Relaxed structures: Hf2TiCrN4

In Hf2TiCrN4, every Hf atom was replaced by Zr, Nb or Mo. Each began in the structure of Hf2TiCrN4, and the atoms and the lattice relaxed within its symmetry.

Nb2TiCrN4 (P2/m), held on the lattice of Hf2TiCrN4, spin-polarized, relaxed in PBE:
{"group": "P2/m", "cell": {"a": 5.268, "b": 3.135, "c": 5.424, "beta": 110.16}, "sites": [["Cr", "1g", 0.5, 0, 0.5], ["N", "2m", 0.2642, 0, 0.7504], ["N", "2n", 0.2667, 0.5, 0.2604], ["Nb", "1a", 0, 0, 0], ["Nb", "1f", 0, 0.5, 0.5], ["Ti", "1e", 0.5, 0.5, 0]]}
